Crystal record: Mg3ErTe4 (Cmmm)

This crystal was modelled from Ca3YTe4 (Cmmm) by replacing Ca by Mg, then replacing Y by Er.

Structure relaxed by PBEsol in the program VASP. Relaxed separately: the machine-learned potential PET-OMat-S.

Computing times, on virtual CPUs of a shared AMD EPYC server
Method | k-points | One run
PBEsol (VASP) | 6×6×9 | 6.7 min on 8 CPUs
PET-OMat-S | n/a | under 1 s on 1 CPU
One run is the wall time to compute the 8-atom cell from scratch, at fixed geometry with those k-points, plus any analysis of its bands, orbitals and charges, which differs between methods.

PBEsol: Without U the 4f levels lie too near the Fermi level. The density of states is a broadened average over interpolated bands, and can be 20% or more from the value at the Fermi level itself. The spins were started parallel, and another order may lie lower.

Orthorhombic, Cmmm (No. 65), with a = 8.496 Å, b = 12.039 Å, c = 4.250 Å
Mg 2a (0, 0, 0), 4f (1/4, 1/4, 1/2)
Er 2b (0, 1/2, 0)
Te 4h (0.239, 0, 1/2), 4i (0, 0.2434, 0)

At 0 K, PET-OMat-S finds no imaginary vibration in a supercell of 16 atoms.

Property | PBEsol | PET-OMat-S
Formation energy (eV/atom) | −1.002 | −0.905
Spin moment per atom (μB) | 0.29 | n/a
Volume per atom (Å³) | 27.17 | 27.79
Bulk modulus (GPa) | n/a | 43
Density of states at E_F (states/eV per atom) | 1.10 | n/a

It has no band gap in PBEsol, and the states at the Fermi level are mainly Er f. OFR2 in the program VASP has no result, as it failed a test of convergence. The hybrid HSE06 in the program VASP has no result, as it failed a test of convergence.